Hexagonal ZrPtSi from first principles

The starting structure is a calculated one from the Open Quantum Materials Database.

Method
Our DFT code relaxed the cell in r2SCAN, with our DFT code's soft PAW datasets, plane waves to 500 eV, Gaussian smearing of 0.02 eV. A copy was also relaxed with PBEsol (our DFT code) and the machine-learned potential PET-MAD-S 1.6+D3(BJ).

Computing times, on virtual CPUs of a shared Intel Xeon server
Method | k-points | One run
r2SCAN (our DFT code) | 5×5×7 | 59 s on 1 CPU
r2SCAN (VASP) | 5×5×7 | not given
PBEsol (our DFT code) | 5×5×7 | 38 s on 1 CPU
r2SCAN+D3(BJ) (our DFT code) | 5×5×7 | 1.8 min on 1 CPU
HSE12 (VASP) | 3×3×4 | not given
HSE06 (VASP) | 3×3×4 | not given
PET-MAD-S 1.6+D3(BJ) | n/a | under 1 s on 1 CPU
One run is the wall time to compute the 9-atom cell from scratch, at fixed geometry with those k-points, plus any analysis of its bands, orbitals and charges, which differs between methods.

Structure
The crystal is hexagonal (P-62m). Its primitive cell in fractional coordinates:
a, b, c = 6.589, 6.589, 3.931 Å; α, β, γ = 90°, 90°, 120°
Si 0 0 0
Si 0.3333 0.6667 0.5
Si 0.6667 0.3333 0.5
Zr 0.4135 0 0
Zr 0.5865 0.5865 0
Zr 0 0.4135 0
Pt 0.7422 0 0.5
Pt 0.2578 0.2578 0.5
Pt 0 0.7422 0.5

Properties
Property | r2SCAN | PBEsol | PET-MAD-S 1.6+D3(BJ)
Formation energy (eV/atom) | −1.176 | −1.176 | −1.193
Volume per atom (Å³) | 16.42 | 16.12 | 16.21
Bulk modulus (GPa) | n/a | 197 | 175
Shear modulus (GPa) | n/a | 92 | 82
Debye temperature from elasticity (K) | n/a | 384 | 363
Highest TO phonon at Γ (cm⁻¹) | n/a | 368 | 378

It has no band gap in r2SCAN. The hybrid HSE06 in our DFT code has no result, as its electronic state failed the program's own checks.

Experiment
A sample of this composition has been made, with a cell that fits Pnma (Ackerbauer, 2009).

Stability
At 0 K, PBEsol finds no imaginary vibration at the zone centre.